Monoclinic AgPtMnF6 from first principles

The starting structure is that of LiPdAlF6 (P-31c), with Al replaced by Mn, Pd replaced by Pt, and Li replaced by Ag.

Method
VASP relaxed the atoms and the lattice in PBE+U, with PBE PAW potentials (F, Mn_pv, Ag, Pt), a 520 eV cutoff, Gaussian smearing of 0.05 eV, U = 3.9 eV on Mn d and 5×5×3 k-points along the computed cell's own vectors. r2SCAN was run once at that geometry, with no U, from the same starting spins. The spins are collinear and spin–orbit coupling is left out, so no moment has an orbital part. An atom's moment is the part within a sphere round it, so the atoms' moments needn't add up to the cell's. In a test, such moments on V to Ni lay typically 0.2 to 0.4 μB from measured ordered moments. In a test, a search of spin orders like the one below ended with antiparallel spins for three in four known antiferromagnets, and with parallel ones for seven in eight ferromagnets.

Computing times, on virtual CPUs of a shared server
Method | k-points | Work | Runs | Total CPU time
PBE+U (VASP) | 5×5×3 | 1 cell of 18 atoms, relaxed | 24 | 16 h
r2SCAN (VASP) | 5×5×3 | 1 cell of 18 atoms, fixed geometry | 1 | 3.1 h
A total includes any relaxation, mostly from another method's geometry, and further runs for band edges, spin states, other properties or references, whose cells and meshes can differ.

The relaxed crystal lies within 0.1 Å of the higher symmetry C2/c. In a test of crystals so near a higher symmetry, about one in twenty had stopped over 1 meV per atom short of its minimum. The PBE+U formation energy is against the pure elements, each relaxed by the same method but with no U on Mn. It includes the fitted corrections of Wang et al. (2021) that the Materials Project uses: −0.462 eV for each F and −1.668 eV for each Mn. In a test on known compounds, such values lay typically 0.05 eV per atom from measured enthalpies, and over 0.18 in one case of ten. It doesn't show whether the crystal is stable against other compounds.

Structure
The crystal is monoclinic (Cc). Its 18-atom cell in fractional coordinates:
a, b, c = 5.49, 5.766, 9.451 Å; α, β, γ = 89.94°, 90.12°, 118.43°
F 0.3194 0.2658 0.1123
F 0.675 0.9518 0.6202
F 0.0514 0.7297 0.6123
F 0.3286 0.3635 0.6278
F 0.6824 0.6389 0.368
F 0.721 0.0437 0.1202
F 0.9628 0.632 0.1278
F 0.9441 0.2672 0.3858
F 0.2724 0.9484 0.8783
F 0.3217 0.0471 0.3783
F 0.6747 0.7283 0.8858
F 0.0412 0.3566 0.868
Mn 0.6609 0.3259 0.2488
Mn 0.3327 0.6696 0.7488
Ag 0.3325 0.6642 0.2512
Ag 0.666 0.3313 0.7512
Pt 0.9967 0.9964 0.9993
Pt 0.9981 0.9991 0.4993

Spin moments in μB, in the same order of atoms:
PBE+U: 0.01 −0.01 −0.01 −0.10 −0.08 0.01 0.10 0.00 0.00 0.00 0.00 0.08 4.62 −4.62 0.00 0.00 0.66 −0.66
r2SCAN: 0.01 −0.01 −0.01 0.00 0.00 0.01 0.00 0.01 −0.01 0.01 −0.01 0.00 4.49 −4.49 0.01 −0.01 −0.01 0.01

Results
Property | Method and value
Net spin moment of the 18-atom cell | PBE+U gives 0.00 μB, r2SCAN gives 0.00 μB
Formation energy | PBE+U gives −1.888 eV/atom
Volume | PBE+U gives 14.62 Å³ per atom

In PBE+U the state given has antiparallel spins that cancel, and a gap at the computed k-points. Its spins started with sizes of 5 μB on Mn. The crystal was first relaxed from a start with parallel spins, and one other pattern of signs was then tried at that geometry. That lay 6 meV per atom of Mn below the first state, so it was relaxed in its turn and was taken further. The first had parallel spins, with a net moment of 10.25 μB for this cell. So small a difference leaves the true order open. While the symmetry was kept, the lowest of these states had partly filled d levels and no gap. So it was relaxed again with no symmetry, which lets the d orbitals fill otherwise. That lowered it by 33 meV per atom, and gave the structure and values here. The orders weren't compared again. Any distortions of under 0.02 Å were then averaged out. The crystal started in the space group P-31c and ended in Cc. That change may belong to this one state at 0 K, and need not be seen in a sample. r2SCAN reached another spin state than PBE+U did.